Computed properties of Hf2Ti2C3N (R-3m)

The starting structure is that of Ti4C3N (R-3m), with half of the Ti replaced by Hf in one ordered arrangement.

We optimised the atoms and lattice with plane-wave PBE in VASP, keeping the symmetry. For comparison we relaxed it with the machine-learned potential PET-OMAD-S.

Computing times, on virtual CPUs of a shared server
Method | k-points | One run
PBE (VASP) | 13×13×13 | 2.5 min on 4 CPUs
PET-OMAD-S | n/a | under 1 s on 1 CPU
One run is the wall time to compute the 8-atom cell from scratch, at fixed geometry with those k-points, plus any analysis of its bands, orbitals and charges, which differs between methods.

The density of states is a broadened average over interpolated bands, and can be 20% or more from the value at the Fermi level itself. The formation energy's elemental references include diamond-cubic C.

The crystal is trigonal (R-3m). Its primitive cell in POSCAR format:
Hf2Ti2C3N
1.0
0 0 3.1776
0 -2.7519 1.5888
10.2639 0.9173 -1.5888
C N Ti Hf
3 1 2 2
Direct
0.2472 0.2472 0.7415
0.5 0.5 0.5
0.7528 0.7528 0.2585
0 0 0
0.8723 0.8723 0.6168
0.1277 0.1277 0.3832
0.3786 0.3786 0.1359
0.6214 0.6214 0.8641

At 0 K, PET-OMAD-S finds no imaginary vibration in a supercell of 32 atoms.

Property | PBE | PET-OMAD-S
Formation energy (eV/atom) | −1.162 | −1.232
Volume per atom (Å³) | 11.22 | 10.92
Bulk modulus (GPa) | n/a | 239
Density of states at E_F (states/eV per atom) | 0.15 | n/a

It has no band gap in PBE, and the states at the Fermi level are mainly Ti d and Hf d.